SrScSi4 (I-4m2)

SrScSi4 was built from SrEuGe4 (I-4m2; itself made from SrEuSi4 by substitution) by replacing Ge by Si, then replacing Eu by Sc.

VASP relaxed the cell in PBEsol, with PBE PAW potentials (Si, Sc_sv, Sr_sv), a 500 eV cutoff, Gaussian smearing of 0.1 eV. A copy was also relaxed with the machine-learned potential SevenNet-l3i5 and r2SCAN (VASP).

Computing times, on virtual CPUs of a shared Intel Xeon server
Method | k-points | One run
PBEsol (VASP) | 9×9×9 | 40 s on 4 CPUs
r2SCAN (VASP) | 9×9×9 | 66 s on 4 CPUs
SevenNet-l3i5 | n/a | under 1 s on 1 CPU
One run is the wall time to compute the 6-atom cell from scratch, at fixed geometry with those k-points, plus any analysis of its bands, orbitals and charges, which differs between methods.

The density of states is a broadened average over interpolated bands, and can be 20% or more from the value at the Fermi level itself.

Method | Formation energy (eV/atom) | Volume per atom (Å³) | Density of states within 0.4 eV of E_F (states/eV per atom)
PBEsol | −0.382 | 19.61 | 0.38
SevenNet-l3i5 | −0.286 | 20.40 | n/a
r2SCAN | −0.345 | 20.14 | 0.33

It has no band gap in PBEsol, and the states at the Fermi level are mainly Sc d and Si p.

At 0 K, SevenNet-l3i5 finds it unstable, with imaginary vibration at the zone centre (down to 96i cm⁻¹).

{"space_group": "I-4m2 (No. 119)", "abc_angstrom": [4.216, 4.216, 13.238], "angles": [90, 90, 90], "sites": [["Si", "4f", 0.5, 0, 0.1662], ["Si", "4e", 0, 0, 0.4096], ["Sr", "2a", 0, 0, 0], ["Sc", "2c", 0, 0.5, 0.25]]}